Relaxed structures: SrCd2F6

In SrCd2F6, every F atom was replaced by H, Cl or Br. Each began in the structure of SrCd2F6, and the atoms and the lattice relaxed within its symmetry.

SrCd2F6 (C2/m), relaxed in HSE06 (VASP) (doubtful: the result may have an error that comes from the set-up or the analysis):
{"group": "C2/m", "cell": {"a": 11.567, "b": 4.209, "c": 7.63, "beta": 121.42}, "sites": [["Cd", "4i", 0.177, 0, 0.6151], ["F", "4i", 0.017, 0, 0.6921], ["F", "4i", 0.1377, 0.5, 0.0843], ["F", "4i", 0.2462, 0.5, 0.62], ["Sr", "2a", 0, 0, 0]]}

SrCd2F6 (C2/m), relaxed in PBEsol (VASP) (doubtful: the result may have an error that comes from the set-up or the analysis):
{"group": "C2/m", "cell": {"a": 11.511, "b": 4.182, "c": 7.587, "beta": 122.11}, "sites": [["Cd", "4i", 0.1773, 0, 0.6147], ["F", "4i", 0.0186, 0, 0.6937], ["F", "4i", 0.1369, 0.5, 0.0796], ["F", "4i", 0.2479, 0, 0.3741], ["Sr", "2a", 0, 0, 0]]}

SrCd2F6 (C2/m), relaxed in LDA (SIESTA) (doubtful: the result may have an error that comes from the set-up or the analysis):
{"group": "C2/m", "cell": {"a": 11.36, "b": 4.075, "c": 7.407, "beta": 122.62}, "sites": [["Cd", "4i", 0.1794, 0, 0.6226], ["F", "4i", 0.017, 0, 0.6916], ["F", "4i", 0.1367, 0.5, 0.0617], ["F", "4i", 0.2399, 0, 0.3675], ["Sr", "2a", 0, 0, 0]]}

SrCd2H6 (C2/m), unstable to distortion according to a learned potential, relaxed in PBEsol (VASP) (doubtful: the result may have an error that comes from the set-up or the analysis):
{"group": "C2/m", "cell": {"a": 11.53, "b": 4.27, "c": 8.061, "beta": 134.19}, "sites": [["Cd", "4i", 0.1759, 0, 0.7951], ["H", "4i", 0.0275, 0, 0.3393], ["H", "4i", 0.1548, 0.5, 0.1771], ["H", "4i", 0.2266, 0.5, 0.87], ["Sr", "2a", 0, 0, 0]]}

SrCd2H6 (C2/m), unstable to distortion according to a learned potential, relaxed in r2SCAN (VASP) (doubtful: the result may have an error that comes from the set-up or the analysis):
{"group": "C2/m", "cell": {"a": 11.653, "b": 4.3, "c": 8.067, "beta": 133.62}, "sites": [["Cd", "4i", 0.1763, 0, 0.5609], ["H", "4i", 0.0228, 0, 0.7099], ["H", "4i", 0.1555, 0.5, 0.1316], ["H", "4i", 0.2286, 0.5, 0.5861], ["Sr", "2a", 0, 0, 0]]}

SrCd2Cl6 (C2/m), relaxed in PBEsol (VASP) (doubtful: the result may have an error that comes from the set-up or the analysis):
{"group": "C2/m", "cell": {"a": 13.448, "b": 5.038, "c": 9.109, "beta": 125.0}, "sites": [["Cd", "4i", 0.1752, 0, 0.6023], ["Cl", "4i", 0.0265, 0, 0.7041], ["Cl", "4i", 0.1445, 0.5, 0.0751], ["Cl", "4i", 0.2332, 0.5, 0.6089], ["Sr", "2a", 0, 0, 0]]}

SrCd2Cl6 (C2/m), relaxed in r2SCAN (VASP) (doubtful: the result may have an error that comes from the set-up or the analysis):
{"group": "C2/m", "cell": {"a": 13.402, "b": 5.08, "c": 9.163, "beta": 123.43}, "sites": [["Cd", "4i", 0.1751, 0, 0.6019], ["Cl", "4i", 0.0237, 0, 0.7021], ["Cl", "4i", 0.1466, 0.5, 0.0817], ["Cl", "4i", 0.2255, 0.5, 0.6021], ["Sr", "2a", 0, 0, 0]]}

SrCd2Cl6 (C2/m), relaxed in LDA (SIESTA) (doubtful: the result may have an error that comes from the set-up or the analysis):
{"group": "C2/m", "cell": {"a": 13.378, "b": 4.881, "c": 9.036, "beta": 126.68}, "sites": [["Cd", "4i", 0.1777, 0, 0.6186], ["Cl", "4i", 0.0241, 0, 0.7025], ["Cl", "4i", 0.1425, 0.5, 0.0462], ["Cl", "4i", 0.2413, 0.5, 0.6151], ["Sr", "2a", 0, 0, 0]]}

SrCd2Br6 (C2/m), relaxed in PBEsol (VASP) (doubtful: the result may have an error that comes from the set-up or the analysis):
{"group": "C2/m", "cell": {"a": 14.241, "b": 5.383, "c": 9.58, "beta": 126.16}, "sites": [["Br", "4i", 0.0304, 0, 0.709], ["Br", "4i", 0.145, 0.5, 0.0744], ["Br", "4i", 0.2302, 0.5, 0.6066], ["Cd", "4i", 0.1759, 0, 0.5955], ["Sr", "2a", 0, 0, 0]]}

SrCd2Br6 (C2/m), relaxed in r2SCAN (VASP) (doubtful: the result may have an error that comes from the set-up or the analysis):
{"group": "C2/m", "cell": {"a": 14.135, "b": 5.419, "c": 9.642, "beta": 123.82}, "sites": [["Br", "4i", 0.026, 0, 0.7052], ["Br", "4i", 0.1478, 0.5, 0.0842], ["Br", "4i", 0.2205, 0.5, 0.598], ["Cd", "4i", 0.1754, 0, 0.5958], ["Sr", "2a", 0, 0, 0]]}

SrCd2Br6 (C2/m), relaxed in LDA (SIESTA) (doubtful: the result may have an error that comes from the set-up or the analysis):
{"group": "C2/m", "cell": {"a": 14.102, "b": 5.246, "c": 9.491, "beta": 127.74}, "sites": [["Br", "4i", 0.0297, 0, 0.7088], ["Br", "4i", 0.1427, 0.5, 0.0476], ["Br", "4i", 0.2355, 0.5, 0.6096], ["Cd", "4i", 0.1785, 0, 0.61], ["Sr", "2a", 0, 0, 0]]}
